Orthorhombic Nb2Mo4IrPt from first principles

The starting structure is that of Mo3Pt (Pm-3n), with 1/3 of the Mo replaced by Nb and 1/2 of the Pt replaced by Ir in one ordered arrangement.

How was it computed?
r2SCAN: meta-GGA DFT (our DFT code), gave the structure
HSE06: hybrid DFT (our DFT code), at the r2SCAN geometry
PBEsol: plane-wave DFT (our DFT code), relaxed for itself
PET-OMat-S: machine-learned potential, relaxed for itself

Computing times, on virtual CPUs of a shared AMD EPYC server
Method | k-points | One run
r2SCAN (our DFT code) | 7×7×7 | 70 s on 1 CPU
r2SCAN (GPAW) | 7×7×7 | not given
PBEsol (our DFT code) | 7×7×7 | 41 s on 1 CPU
rMS-RPBEl (VASP) | 7×7×7 | not given
SCAN (VASP) | 7×7×7 | not given
HSE06 (our DFT code) | 6×6×6 | 55 s on 4 CPUs
PET-OMat-S | n/a | under 1 s on 1 CPU
One run is the wall time to compute the 8-atom cell from scratch, at fixed geometry with those k-points, plus any analysis of its bands, orbitals and charges, which differs between methods.

HSE06 tends to make a metal's bands too wide and its moments too large, so a GGA is often nearer to measurement. The density of states is a broadened average over interpolated bands, and can be 20% or more from the value at the Fermi level itself.

Where are the atoms?
The crystal is orthorhombic, Pmmm (No. 47), with a = 5.022 Å, b = 5.029 Å, c = 5.055 Å. Its sites are Nb 2r (0, 1/2, 0.252); Mo 2o (1/2, 0.254, 0), 2j (0.254, 0, 1/2); Ir 1h (1/2, 1/2, 1/2); Pt 1a (0, 0, 0).

What is known of its stability?
At 0 K, PBEsol finds an imaginary vibration in a supercell of 64 atoms, which may only come from too few k-points.

What does the calculation predict?
Property | r2SCAN | HSE06 | PBEsol | PET-OMat-S
Formation energy (eV/atom) | −0.216 | n/a | −0.210 | −0.204
Volume per atom (Å³) | 15.96 | n/a | 15.66 | 16.19
Bulk modulus (GPa) | n/a | n/a | 272 | 238
Density of states at E_F (states/eV per atom) | 1.08 | 0.91 | 1.15 | n/a
Shear modulus (GPa) | n/a | n/a | 99 | 78
Debye temperature from elasticity (K) | n/a | n/a | 373 | 333
Highest phonon at Γ (cm⁻¹) | n/a | n/a | 333 | 333

It has no band gap in r2SCAN. It has none in HSE06 either.